Relaxed structures: SrSnO3

A uniaxial stress strained SrSnO3 along [0001]. Positive strain is tensile. The atoms and the rest of the lattice relaxed, so that the only stress is the imposed one.

SrSnO3 (R-3), relaxed in LAK (VASP):
{"group": "R-3", "cell": {"a": 5.641, "c": 16.33}, "sites": [["O", "18f", 0.0145, 0.4019, 0.4278], ["Sn", "6c", 0, 0, 0.1575], ["Sr", "6c", 0, 0, 0.3658]]}

SrSnO3 (R-3), relaxed in PBE+D3 (SIESTA):
{"group": "R-3", "cell": {"a": 5.705, "c": 16.284}, "sites": [["O", "18f", 0.0167, 0.4017, 0.4256], ["Sn", "6c", 0, 0, 0.1567], ["Sr", "6c", 0, 0, 0.3667]]}

SrSnO3 (R-3), -1% uniaxial strain along [0001], relaxed in PBEsol (Quantum ESPRESSO):
{"group": "R-3", "cell": {"a": 5.626, "c": 15.929}, "sites": [["O", "18f", 0.0157, 0.4019, 0.4259], ["Sn", "6c", 0, 0, 0.157], ["Sr", "6c", 0, 0, 0.3668]]}

SrSnO3 (R-3), -1% uniaxial strain along [0001], relaxed in PBE+D3 (SIESTA):
{"group": "R-3", "cell": {"a": 5.716, "c": 16.129}, "sites": [["O", "18f", 0.0171, 0.6149, 0.4252], ["Sn", "6c", 0, 0, 0.1563], ["Sr", "6c", 0, 0, 0.3671]]}

SrSnO3 (R-3), -2% uniaxial strain along [0001], relaxed in PBEsol (Quantum ESPRESSO):
{"group": "R-3", "cell": {"a": 5.638, "c": 15.768}, "sites": [["O", "18f", 0.0159, 0.4024, 0.4255], ["Sn", "6c", 0, 0, 0.1566], ["Sr", "6c", 0, 0, 0.3673]]}

SrSnO3 (R-3), -2% uniaxial strain along [0001], relaxed in PBE+D3 (SIESTA):
{"group": "R-3", "cell": {"a": 5.729, "c": 15.966}, "sites": [["O", "18f", 0.0174, 0.6148, 0.4248], ["Sn", "6c", 0, 0, 0.1559], ["Sr", "6c", 0, 0, 0.3676]]}

SrSnO3 (R-3), -3% uniaxial strain along [0001], relaxed in PBEsol (Quantum ESPRESSO):
{"group": "R-3", "cell": {"a": 5.648, "c": 15.607}, "sites": [["O", "18f", 0.0162, 0.6132, 0.425], ["Sn", "6c", 0, 0, 0.1561], ["Sr", "6c", 0, 0, 0.3678]]}

SrSnO3 (R-3), -3% uniaxial strain along [0001], relaxed in LAK (VASP):
{"group": "R-3", "cell": {"a": 5.679, "c": 15.833}, "sites": [["O", "18f", 0.0153, 0.612, 0.4265], ["Sn", "6c", 0, 0, 0.1563], ["Sr", "6c", 0, 0, 0.3672]]}

SrSnO3 (R-3), -3% uniaxial strain along [0001], relaxed in PBE+D3 (SIESTA):
{"group": "R-3", "cell": {"a": 5.741, "c": 15.803}, "sites": [["O", "18f", 0.0177, 0.6149, 0.4244], ["Sn", "6c", 0, 0, 0.1554], ["Sr", "6c", 0, 0, 0.3682]]}

SrSnO3 (R-3), -3% uniaxial strain along [0001], other dimensions held, relaxed in PBEsol (Quantum ESPRESSO):
{"group": "R-3", "cell": {"a": 5.614, "c": 15.607}, "sites": [["O", "18f", 0.0161, 0.6129, 0.4248], ["Sn", "6c", 0, 0, 0.1563], ["Sr", "6c", 0, 0, 0.3677]]}

SrSnO3 (R-3), -3% uniaxial strain along [0001], other dimensions held, relaxed in PBE+D3 (SIESTA):
{"group": "R-3", "cell": {"a": 5.705, "c": 15.803}, "sites": [["O", "18f", 0.0176, 0.6143, 0.4242], ["Sn", "6c", 0, 0, 0.1556], ["Sr", "6c", 0, 0, 0.3681]]}
